Trigonal BaOsGeO6 from first principles

BaOsGeO6 was built from BaRuGeO6 (P312) by replacing Ru by Os.

The geometry is from r2SCAN (VASP, 520 eV cutoff) under symmetry constraints. Single-point runs followed with the hybrid HSE06 (VASP). Values from PBEsol (Quantum ESPRESSO) and the machine-learned potential SevenNet-l3i5 follow a separate relaxation.

Computing times, on virtual CPUs of a shared AMD EPYC server
Method | k-points | One run
r2SCAN (VASP) | 7×7×6 | not given
r2SCAN (GPAW) | 7×7×6 | 5.5 min on 8 CPUs
PBEsol (Quantum ESPRESSO) | 7×7×6 | not given
rSCAN (VASP) | 7×7×6 | not given
TASK (VASP) | 7×7×6 | not given
HSE06 (VASP) | 6×6×6 | not given
SevenNet-l3i5 | n/a | under 1 s on 1 CPU
One run is the wall time to compute the 9-atom cell from scratch, at fixed geometry with those k-points, plus any analysis of its bands, orbitals and charges, which differs between methods. HSE06 (VASP) takes its exact exchange from every second k-point along each axis.

Spin-orbit coupling is left out of the properties listed below, though the crystal holds Os.

Band gap (eV): r2SCAN gives 0.20, HSE06 gives 1.41, PBEsol gives 0.00
Formation energy (eV/atom): r2SCAN gives −1.855, PBEsol gives −1.787
Volume per atom (Å³): r2SCAN gives 14.49, PBEsol gives 14.42, SevenNet-l3i5 gives 14.91
Bulk modulus (GPa): SevenNet-l3i5 gives 91

At 0 K, SevenNet-l3i5 finds no imaginary vibration in a supercell of 72 atoms.

data_BaOsGeO6
_symmetry_space_group_name_H-M 'P312'
_symmetry_Int_Tables_number 149
_cell_length_a 5.178
_cell_length_b 5.178
_cell_length_c 5.615
_cell_angle_alpha 90
_cell_angle_beta 90
_cell_angle_gamma 120
loop_
_atom_site_label
_atom_site_fract_x
_atom_site_fract_y
_atom_site_fract_z
O1 0.0025 0.4175 0.3023
Ge1 0.3333 0.6667 0.5
Os1 0.6667 0.3333 0.5
Ba1 0 0 0

Ba has 6 O at 2.74 Å; Ge has 6 O at 1.90 Å; Os has 6 O at 1.92 Å.